Relaxed structures: Co5Si3

In Co5Si3, every Co atom was replaced by Ni, Ru, Pd or Ir. Each began in the structure of Co5Si3, and the atoms and the lattice relaxed within its symmetry.

Co5Si3 (Cmmm), spin-polarized, relaxed in r2SCAN (VASP):
{"group": "Cmmm", "cell": {"a": 6.306, "b": 7.219, "c": 3.621}, "sites": [["Co", "2a", 0, 0, 0], ["Co", "4e", 0.25, 0.25, 0], ["Co", "4h", 0.2105, 0.5, 0.5], ["Si", "2b", 0, 0.5, 0], ["Si", "4j", 0, 0.2142, 0.5]]}

Ni5Si3 (Cmmm), relaxed in r2SCAN (VASP):
{"group": "Cmmm", "cell": {"a": 6.333, "b": 7.341, "c": 3.673}, "sites": [["Ni", "2a", 0, 0, 0], ["Ni", "4e", 0.25, 0.25, 0], ["Ni", "4h", 0.2039, 0.5, 0.5], ["Si", "2b", 0, 0.5, 0], ["Si", "4j", 0, 0.2081, 0.5]]}

Ru5Si3 (Cmmm), spin-polarized, unstable to distortion according to a learned potential, relaxed in r2SCAN (VASP):
{"group": "Cmmm", "cell": {"a": 6.097, "b": 8.305, "c": 4.078}, "sites": [["Ru", "2a", 0, 0, 0], ["Ru", "4e", 0.25, 0.25, 0], ["Ru", "4h", 0.2256, 0.5, 0.5], ["Si", "2b", 0, 0.5, 0], ["Si", "4j", 0, 0.2306, 0.5]]}

Ru5Si3 (Cmmm), spin-polarized, unstable to distortion according to a learned potential, relaxed in PBEsol (VASP):
{"group": "Cmmm", "cell": {"a": 6.076, "b": 8.292, "c": 4.055}, "sites": [["Ru", "2a", 0, 0, 0], ["Ru", "4e", 0.25, 0.25, 0], ["Ru", "4h", 0.2258, 0.5, 0.5], ["Si", "2b", 0, 0.5, 0], ["Si", "4j", 0, 0.2271, 0.5]]}

Pd5Si3 (Cmmm), unstable to distortion according to a learned potential, relaxed in PBEsol (VASP):
{"group": "Cmmm", "cell": {"a": 6.902, "b": 8.245, "c": 3.906}, "sites": [["Pd", "2a", 0, 0, 0], ["Pd", "4e", 0.25, 0.25, 0], ["Pd", "4h", 0.1994, 0.5, 0.5], ["Si", "2b", 0, 0.5, 0], ["Si", "4j", 0, 0.1967, 0.5]]}

Ir5Si3 (Cmmm), unstable to distortion according to a learned potential, relaxed in PBEsol (VASP):
{"group": "Cmmm", "cell": {"a": 7.015, "b": 8.039, "c": 3.789}, "sites": [["Ir", "2a", 0, 0, 0], ["Ir", "4e", 0.25, 0.25, 0], ["Ir", "4h", 0.2029, 0.5, 0.5], ["Si", "2b", 0, 0.5, 0], ["Si", "4j", 0, 0.2114, 0.5]]}

Ru5Si3 (Cmmm), held on the lattice of Co5Si3, relaxed in r2SCAN (VASP):
{"group": "Cmmm", "cell": {"a": 6.306, "b": 7.219, "c": 3.621}, "sites": [["Ru", "2a", 0, 0, 0], ["Ru", "4e", 0.25, 0.25, 0], ["Ru", "4h", 0.2137, 0.5, 0.5], ["Si", "2b", 0, 0.5, 0], ["Si", "4j", 0, 0.2259, 0.5]]}

Ru5Si3 (Cmmm), held on the lattice of Co5Si3, relaxed in PBEsol (VASP):
{"group": "Cmmm", "cell": {"a": 6.308, "b": 7.254, "c": 3.583}, "sites": [["Ru", "2a", 0, 0, 0], ["Ru", "4e", 0.25, 0.25, 0], ["Ru", "4h", 0.2143, 0.5, 0.5], ["Si", "2b", 0, 0.5, 0], ["Si", "4j", 0, 0.2257, 0.5]]}
